Relaxed structures: Cu7Ge

One point defect at a time was put into Cu7Ge: Cu vacancy (next to 12 Cu); Ge-on-Cu antisite (next to 12 Cu); Ge vacancy. The perfect cell has 32 atoms. Its lattice was held, and the atoms relaxed.

Cu7Ge (Fm-3m), relaxed in r2SCAN+SOC:
{"group": "Fm-3m", "cell": {"a": 7.243}, "sites": [["Cu", "4a", 0, 0, 0], ["Cu", "24d", 0, 0.25, 0.25], ["Ge", "4b", 0, 0, 0.5]]}

A neutral Cu vacancy (next to 12 Cu) in Cu7Ge (Fm-3m), 32-atom cell, relaxed in r2SCAN:
{"group": "Pm-3m", "cell": {"a": 7.243}, "sites": [["Cu", "3c", 0, 0.5, 0.5], ["Cu", "12i", 0, 0.2488, 0.2488], ["Cu", "12j", 0.2498, 0.2498, 0.5], ["Ge", "1b", 0.5, 0.5, 0.5], ["Ge", "3d", 0, 0, 0.5]]}

A neutral Cu vacancy (next to 12 Cu) in Cu7Ge (Fm-3m), 32-atom cell, relaxed in PBEsol:
{"group": "Pm-3m", "cell": {"a": 7.216}, "sites": [["Cu", "3c", 0, 0.5, 0.5], ["Cu", "12i", 0, 0.2485, 0.2485], ["Cu", "12j", 0.2498, 0.2498, 0.5], ["Ge", "1b", 0.5, 0.5, 0.5], ["Ge", "3d", 0, 0, 0.5]]}

A neutral Cu vacancy (next to 12 Cu) in Cu7Ge (Fm-3m), 32-atom cell, relaxed in r2SCAN+SOC:
{"group": "Pm-3m", "cell": {"a": 7.243}, "sites": [["Cu", "3c", 0, 0.5, 0.5], ["Cu", "12i", 0, 0.2489, 0.2489], ["Cu", "12j", 0.2498, 0.2498, 0.5], ["Ge", "1b", 0.5, 0.5, 0.5], ["Ge", "3d", 0, 0, 0.5]]}

A neutral Ge-on-Cu antisite (next to 12 Cu) in Cu7Ge (Fm-3m), 32-atom cell, relaxed in r2SCAN:
{"group": "Pm-3m", "cell": {"a": 7.243}, "sites": [["Cu", "3c", 0, 0.5, 0.5], ["Cu", "12i", 0, 0.2517, 0.2517], ["Cu", "12j", 0.2502, 0.2502, 0.5], ["Ge", "1a", 0, 0, 0], ["Ge", "1b", 0.5, 0.5, 0.5], ["Ge", "3d", 0, 0, 0.5]]}

A neutral Ge-on-Cu antisite (next to 12 Cu) in Cu7Ge (Fm-3m), 32-atom cell, relaxed in PBEsol:
{"group": "Pm-3m", "cell": {"a": 7.216}, "sites": [["Cu", "3c", 0, 0.5, 0.5], ["Cu", "12i", 0, 0.2517, 0.2517], ["Cu", "12j", 0.2502, 0.2502, 0.5], ["Ge", "1a", 0, 0, 0], ["Ge", "1b", 0.5, 0.5, 0.5], ["Ge", "3d", 0, 0, 0.5]]}

A neutral Ge-on-Cu antisite (next to 12 Cu) in Cu7Ge (Fm-3m), 32-atom cell, relaxed in r2SCAN+SOC:
{"group": "Pm-3m", "cell": {"a": 7.243}, "sites": [["Cu", "3c", 0, 0.5, 0.5], ["Cu", "12i", 0, 0.2517, 0.2517], ["Cu", "12j", 0.2502, 0.2502, 0.5], ["Ge", "1a", 0, 0, 0], ["Ge", "1b", 0.5, 0.5, 0.5], ["Ge", "3d", 0, 0, 0.5]]}

A neutral Ge vacancy in Cu7Ge (Fm-3m), 32-atom cell, relaxed in r2SCAN:
{"group": "Pm-3m", "cell": {"a": 7.243}, "sites": [["Cu", "1a", 0, 0, 0], ["Cu", "3c", 0, 0.5, 0.5], ["Cu", "12i", 0, 0.2514, 0.2514], ["Cu", "12j", 0.2554, 0.2554, 0.5], ["Ge", "3d", 0, 0, 0.5]]}

A neutral Ge vacancy in Cu7Ge (Fm-3m), 32-atom cell, relaxed in PBEsol:
{"group": "Pm-3m", "cell": {"a": 7.216}, "sites": [["Cu", "1a", 0, 0, 0], ["Cu", "3c", 0, 0.5, 0.5], ["Cu", "12i", 0, 0.2513, 0.2513], ["Cu", "12j", 0.2554, 0.2554, 0.5], ["Ge", "3d", 0, 0, 0.5]]}

A neutral Ge vacancy in Cu7Ge (Fm-3m), 32-atom cell, relaxed in r2SCAN+SOC:
{"group": "Pm-3m", "cell": {"a": 7.243}, "sites": [["Cu", "1a", 0, 0, 0], ["Cu", "3c", 0, 0.5, 0.5], ["Cu", "12i", 0, 0.2514, 0.2514], ["Cu", "12j", 0.2554, 0.2554, 0.5], ["Ge", "3d", 0, 0, 0.5]]}
